Computed properties of VMo3N4 (P-6m2)

VMo3N4 was built from VW3N4 (P-6m2; itself made from WN by substitution) by replacing W by Mo.

The geometry is from PBEsol (420 eV cutoff) under symmetry constraints. Values from the machine-learned potential PET-OMAD-S and r2SCAN follow a separate relaxation.

Computing times, on virtual CPUs of a shared Intel Xeon (Granite Rapids) server
Method | k-points | One run
PBEsol | 16×16×4 | 57 s on 1 CPU
r2SCAN | 16×16×4 | 41 s on 1 CPU
PET-OMAD-S | n/a | under 1 s on 1 CPU
One run is the wall time to compute the 8-atom cell from scratch, at fixed geometry with those k-points, plus any analysis of its bands, orbitals and charges, which differs between methods.

The resistivity is only the part that phonons cause in a perfect, ordered crystal, by the Boltzmann equation with harmonic phonons and no thermal expansion. In tests, half of 39 compounds measured 1.2 to 2 times PBEsol's, in part from their defects. A third measured more, carbides often several times as much, and a few somewhat less. The mean over directions is the inverse of the mean conductivity, and is near a polycrystal's value.

Property | Method and value
Formation energy (eV/atom) | PBEsol gives −0.731, PET-OMAD-S gives −0.770, r2SCAN gives −0.651
Volume per atom (Å³) | PBEsol gives 9.52, PET-OMAD-S gives 9.50, r2SCAN gives 9.69
Resistivity from phonons at 300 K (mean over directions), in μΩ cm | PBEsol gives 27.1
Bulk modulus (GPa) | PBEsol gives 374, PET-OMAD-S gives 331, r2SCAN gives 365

It has no band gap in PBEsol, and the states at the Fermi level are mainly Mo d.

At 0 K, PBEsol finds no imaginary vibration in a supercell of 144 atoms.

data_VMo3N4
_symmetry_space_group_name_H-M 'P-6m2'
_symmetry_Int_Tables_number 187
_cell_length_a 2.814
_cell_length_b 2.814
_cell_length_c 11.108
_cell_angle_alpha 90
_cell_angle_beta 90
_cell_angle_gamma 120
loop_
_atom_site_label
_atom_site_fract_x
_atom_site_fract_y
_atom_site_fract_z
N1 0.6667 0.3333 0.1306
N2 0.6667 0.3333 0.3838
V1 0 0 0.5
Mo1 0 0 0
Mo2 0 0 0.2562